Relaxed structures: InSnBr3

Films of InSnBr3 with (11-20) faces were cut to different thicknesses. Each has the bulk's composition, and bare surfaces. Indices refer to the conventional cell of the ordered crystal (R3c). The in-plane lattice was held at the bulk's, and all atoms relaxed.

InSnBr3 (R3c), relaxed in PBEsol:
{"group": "R3c", "cell": {"a": 7.963, "c": 19.713}, "sites": [["Br", "18b", 0.0807, 0.3608, 0.2837], ["In", "6a", 0, 0, 0.4996], ["Sn", "6a", 0, 0, 0.2067]]}

The (11-20) surface of InSnBr3 (R3c), 4.0 Å film, relaxed in PBEsol:
10
Lattice="11.3016 -0.0062 0 -0.0748 8.0191 0 0 0 16.5198" pbc="T T F"
Br 6.096 2.051 5.453
Sn 7.999 0.474 6.474
Br 6.307 6.807 7.675
Br 2.676 2.142 7.943
In 5.686 3.626 7.921
Br 8.326 2.139 8.576
In 0.035 3.629 8.599
Br 0.656 6.81 8.845
Sn 2.348 0.477 10.046
Br 0.445 2.054 11.067

The (11-20) surface of InSnBr3 (R3c), 8.0 Å film, relaxed in PBEsol:
20
Lattice="11.3016 -0.0062 0 -0.0748 8.0191 0 0 0 20.503" pbc="T T F"
Br 2.292 6.051 6.968
Br 8.382 3.382 7.282
Br 5.037 0.898 7.42
Sn 2.436 0.403 8.113
In 5.327 4.068 8.159
In 0.206 3.728 8.266
Sn 7.99 0.996 8.494
Br 10.57 1.083 9.742
Br 2.882 3.256 10.002
Br 6.753 6.337 9.994
Br 6.79 2.328 10.509
Br 2.845 7.266 10.501
Br 10.532 5.092 10.761
Sn 7.952 5.006 12.009
In 0.169 7.737 12.237
In 5.365 0.059 12.344
Sn 2.399 4.413 12.39
Br 5 4.908 13.083
Br 8.344 7.392 13.221
Br 2.329 2.041 13.535

The (11-20) surface of InSnBr3 (R3c), 11.9 Å film, relaxed in PBEsol:
30
Lattice="11.3016 -0.0062 0 -0.0748 8.0191 0 0 0 24.4862" pbc="T T F"
Br 5.988 0.96 7.152
Br 2.89 6.099 7.425
Br 0.659 0.848 8.379
In 0.402 3.921 8.357
In 5.119 4.129 8.397
Br 8.454 3.526 8.55
Sn 3.368 0.239 8.938
Sn 7.769 0.939 9.109
Br 5.812 6.574 10.087
Br 2.742 3.336 10.35
Br 6.087 2.081 10.955
Br 10.708 4.811 11.185
In 10.721 7.988 11.236
Br 2.359 7.25 11.436
Sn 7.447 4.631 11.846
Sn 1.796 4.634 12.64
Br 8.01 7.247 13.05
Br 5.058 4.814 13.301
In 5.07 7.991 13.25
Br 0.436 2.084 13.531
Br 8.392 3.333 14.136
Br 0.161 6.577 14.399
Sn 2.118 0.942 15.377
Sn 9.019 0.235 15.548
Br 2.804 3.529 15.936
Br 6.31 0.845 16.107
In 6.053 3.917 16.129
In 10.77 4.126 16.09
Br 8.54 6.096 17.061
Br 0.337 0.964 17.334

The (11-20) surface of InSnBr3 (R3c), 15.9 Å film, relaxed in PBEsol:
40
Lattice="11.3016 -0.0062 0 -0.0748 8.0191 0 0 0 28.4694" pbc="T T F"
Br 2.569 5.874 7.113
Br 8.24 3.408 7.18
Br 4.991 1.009 7.47
Sn 2.43 0.303 8.136
Sn 7.956 0.975 8.293
In 0.104 3.937 8.38
In 5.304 4.105 8.408
Br 10.615 1.012 9.259
Br 2.678 3.007 10.006
Br 7.134 6.334 10.052
Br 7.031 2.229 10.529
Br 2.761 7.317 10.65
Br 10.871 5.065 11.215
In 11.288 0.124 12.244
Sn 2.28 4.684 12.192
Sn 7.946 4.731 12.167
In 5.543 7.934 12.309
Br 5.207 4.759 12.954
Br 8.354 7.093 13.636
Br 1.599 2.538 13.908
Br 1.562 6.547 14.562
Br 8.391 3.084 14.833
Br 5.244 0.75 15.516
In 5.58 3.925 16.161
In 11.251 4.134 16.226
Sn 2.317 0.675 16.277
Sn 7.984 0.721 16.302
Br 10.909 1.056 17.255
Br 2.799 3.307 17.82
Br 6.994 6.238 17.94
Br 7.171 2.325 18.418
Br 2.641 7.017 18.464
Br 10.577 5.022 19.21
In 5.342 0.095 20.061
In 0.067 7.946 20.09
Sn 7.918 4.984 20.176
Sn 2.392 4.312 20.334
Br 4.953 5.018 21
Br 8.203 7.418 21.289
Br 2.607 1.865 21.356
